Relaxed structures: Sn5Ge3Si2

In Sn5Ge3Si2, every Sn atom was replaced by C or Pb. Each began in the structure of Sn5Ge3Si2, and the atoms and the lattice relaxed within its symmetry.

Pb5Ge3Si2 (Cm), held on the lattice of Sn5Ge3Si2, relaxed in PBE (GPAW):
{"group": "Cm", "cell": {"a": 14.382, "b": 4.354, "c": 10.627, "beta": 119.36}, "sites": [["Ge", "2a", 0.3113, 0.5, 0.9753], ["Ge", "2a", 0.3971, 0, 0.5882], ["Ge", "2a", 0.4907, 0.5, 0.0054], ["Pb", "2a", 0.1041, 0.5, 0.1462], ["Pb", "2a", 0.196, 0, 0.5392], ["Pb", "2a", 0.2091, 0, 0.8217], ["Pb", "2a", 0.4018, 0, 0.3389], ["Pb", "2a", 0.4861, 0.5, 0.7499], ["Si", "2a", 0.101, 0.5, 0.3924], ["Si", "2a", 0.3028, 0.5, 0.1928]]}
